Relaxed structures: Zr2Ti3N5

Films of Zr2Ti3N5 with (001) faces were cut to different thicknesses. Each has the bulk's composition, and bare surfaces. Indices refer to the conventional cell of the ordered crystal (C2/m). On the cubic axes of the simpler crystal in which Ti and Zr aren't told apart, (001) is of the type {210}. The in-plane lattice was held at the bulk's, and all atoms relaxed.

The (001) surface of Zr2Ti3N5 (C2/m), 4.9 Å film, relaxed in PBEsol (Quantum ESPRESSO):
10
Lattice="5.3324 0.0014 0 -1.7988 3.9922 0 0 0 16.8865" pbc="T T F"
N 1.033 0.465 6.532
Zr 0.037 2.418 6.604
N 1.727 3.179 7.54
Ti 2.608 1.175 7.568
N 4.424 1.993 8.443
Ti 3.524 3.989 8.443
N 1.788 0.806 9.346
Ti 0.907 2.81 9.319
Zr 3.478 1.567 10.282
N 2.482 3.52 10.355

The (001) surface of Zr2Ti3N5 (C2/m), 9.8 Å film, relaxed in PBEsol (Quantum ESPRESSO):
20
Lattice="5.3324 0.0014 0 -1.7988 3.9922 0 0 0 21.7665" pbc="T T F"
N 0.985 0.444 6.529
Zr 0.073 2.434 6.608
N 1.725 3.179 7.517
Ti 2.546 1.147 7.628
Ti 3.416 3.94 8.335
N 4.427 1.995 8.393
N 1.707 0.769 9.365
Ti 0.86 2.789 9.438
N 2.593 3.57 10.336
Zr 3.556 1.602 10.371
Zr 0.848 0.382 11.396
N 0.013 2.407 11.43
Ti 1.746 3.188 12.328
N 2.698 1.216 12.401
Ti -0.81 2.036 13.432
N 3.511 3.983 13.373
Ti 1.859 0.838 14.139
N 0.881 2.798 14.25
N 3.42 1.541 15.237
Zr 2.533 3.543 15.159

The (001) surface of Zr2Ti3N5 (C2/m), 14.6 Å film, relaxed in PBEsol (Quantum ESPRESSO):
30
Lattice="5.3324 0.0014 0 -1.7988 3.9922 0 0 0 26.6464" pbc="T T F"
N 0.99 0.446 6.53
Zr 0.075 2.435 6.612
N 1.727 3.179 7.517
Ti 2.549 1.149 7.637
Ti 3.416 3.94 8.344
N 4.426 1.994 8.387
N 1.714 0.772 9.357
Ti 0.85 2.784 9.448
Zr 3.554 1.602 10.376
N 2.584 3.565 10.355
Zr 0.874 0.394 11.388
N 0.006 2.404 11.419
N 2.674 1.205 12.41
Ti 1.708 3.171 12.368
Ti 4.414 1.989 13.323
N 3.515 3.985 13.323
N 0.822 2.772 14.236
Ti 1.788 0.806 14.279
N 3.49 1.573 15.227
Zr 2.622 3.583 15.259
N 0.912 0.411 16.291
Zr -0.058 2.375 16.271
Ti 2.646 1.192 17.198
N 1.782 3.204 17.289
Ti 0.08 0.036 18.302
N 4.402 1.984 18.259
Ti 0.947 2.828 19.009
N 1.769 0.797 19.129
Zr 3.421 1.541 20.035
N 2.505 3.53 20.116

The (001) surface of Zr2Ti3N5 (C2/m), 19.5 Å film, relaxed in PBEsol (Quantum ESPRESSO):
40
Lattice="5.3324 0.0014 0 -1.7988 3.9922 0 0 0 31.5263" pbc="T T F"
N 0.987 0.445 6.528
Zr 0.073 2.434 6.613
N 1.724 3.178 7.521
Ti 2.545 1.147 7.64
Ti 3.412 3.939 8.348
N 4.422 1.992 8.385
N 1.71 0.77 9.357
Ti 0.849 2.784 9.454
Zr 3.551 1.6 10.373
N 2.581 3.564 10.363
Zr 0.871 0.392 11.384
N 0.005 2.404 11.423
N 2.666 1.201 12.411
Ti 1.709 3.171 12.376
Ti 4.408 1.986 13.326
N 3.508 3.982 13.319
N 0.829 2.775 14.225
Ti 1.768 0.797 14.285
N 3.485 1.57 15.243
Zr 2.619 3.581 15.266
N 0.901 0.406 16.283
Zr -0.032 2.387 16.261
Ti 2.617 1.179 17.241
N 1.758 3.194 17.302
N 4.412 1.988 18.207
Ti 3.512 3.984 18.2
N 1.72 0.775 19.115
Ti 0.878 2.797 19.15
Zr 3.515 1.584 20.142
N 2.582 3.565 20.103
Zr 0.835 0.376 21.153
N 0.006 2.404 21.163
Ti 1.738 3.185 22.072
N 2.676 1.206 22.169
N 3.498 3.977 23.141
Ti -0.825 2.03 23.179
Ti 1.841 0.83 23.886
N 0.863 2.79 24.006
Zr 2.514 3.534 24.913
N 3.399 1.531 24.999
